Relaxed structures: SiC

In SiC, a fraction x of the C atoms was replaced by Ge. Every composition used one cell of 8 atoms with 4 of these sites, and the atoms and the lattice relaxed.

Si4GeC3 (P3m1), unstable to distortion according to a learned potential, relaxed in PBE:
{"group": "P3m1", "cell": {"a": 3.048, "c": 13.516}, "sites": [["C", "1b", "1/3", "2/3", 0.9389], ["C", "1c", "2/3", "1/3", 0.1275], ["C", "1c", "2/3", "1/3", 0.7505], ["Ge", "1b", "1/3", "2/3", 0.3622], ["Si", "1b", "1/3", "2/3", 0.1758], ["Si", "1b", "1/3", "2/3", 0.7983], ["Si", "1c", "2/3", "1/3", 0.61], ["Si", "1c", "2/3", "1/3", 0.9868]]}

Si2GeC (P3m1), relaxed in PBE:
{"group": "P3m1", "cell": {"a": 3.462, "c": 5.957}, "sites": [["C", "1c", "2/3", "1/3", 0.6267], ["Ge", "1b", "1/3", "2/3", 0.1357], ["Si", "1b", "1/3", "2/3", 0.5385], ["Si", "1c", "2/3", "1/3", 0.949]]}

Si4Ge3C (P3m1), relaxed in PBE:
{"group": "P3m1", "cell": {"a": 3.742, "c": 12.458}, "sites": [["C", "1a", 0, 0, 0.1832], ["Ge", "1a", 0, 0, 0.6866], ["Ge", "1c", "2/3", "1/3", 0.4204], ["Ge", "1c", "2/3", "1/3", 0.9525], ["Si", "1a", 0, 0, 0.0286], ["Si", "1a", 0, 0, 0.4929], ["Si", "1c", "2/3", "1/3", 0.2262], ["Si", "1c", "2/3", "1/3", 0.7597]]}
